Relaxed structures: ScGe2NbO8

A uniaxial stress strained ScGe2NbO8 along [001]. Positive strain is tensile. The atoms and the rest of the lattice relaxed, so that the only stress is the imposed one.

ScGe2NbO8 (I-4), -1% uniaxial strain along [001], relaxed in PBEsol (VASP):
{"group": "I-4", "cell": {"a": 4.803, "c": 10.307}, "sites": [["Ge", "2a", 0, 0, 0], ["Ge", "2d", 0, 0.5, 0.75], ["Nb", "2b", 0, 0, 0.5], ["O", "8g", 0.1741, 0.7686, 0.663], ["O", "8g", 0.1868, 0.2724, 0.0792], ["Sc", "2c", 0, 0.5, 0.25]]}

ScGe2NbO8 (I-4), +1% uniaxial strain along [001], relaxed in PBEsol (VASP):
{"group": "I-4", "cell": {"a": 4.783, "c": 10.515}, "sites": [["Ge", "2a", 0, 0, 0], ["Ge", "2d", 0, 0.5, 0.75], ["Nb", "2b", 0, 0, 0.5], ["O", "8g", 0.1762, 0.7673, 0.6635], ["O", "8g", 0.1879, 0.2735, 0.0778], ["Sc", "2c", 0, 0.5, 0.25]]}

ScGe2NbO8 (I-4), +2% uniaxial strain along [001], relaxed in PBEsol (VASP):
{"group": "I-4", "cell": {"a": 4.773, "c": 10.619}, "sites": [["Ge", "2a", 0, 0, 0], ["Ge", "2d", 0, 0.5, 0.75], ["Nb", "2b", 0, 0, 0.5], ["O", "8g", 0.1772, 0.7667, 0.6638], ["O", "8g", 0.1884, 0.274, 0.077], ["Sc", "2c", 0, 0.5, 0.25]]}

ScGe2NbO8 (I-4), +2% uniaxial strain along [001], other dimensions held, relaxed in PBEsol (VASP):
{"group": "I-4", "cell": {"a": 4.793, "c": 10.619}, "sites": [["Ge", "2a", 0, 0, 0], ["Ge", "2d", 0, 0.5, 0.75], ["Nb", "2b", 0, 0, 0.5], ["O", "8g", 0.1766, 0.7671, 0.6641], ["O", "8g", 0.1885, 0.274, 0.0767], ["Sc", "2c", 0, 0.5, 0.25]]}
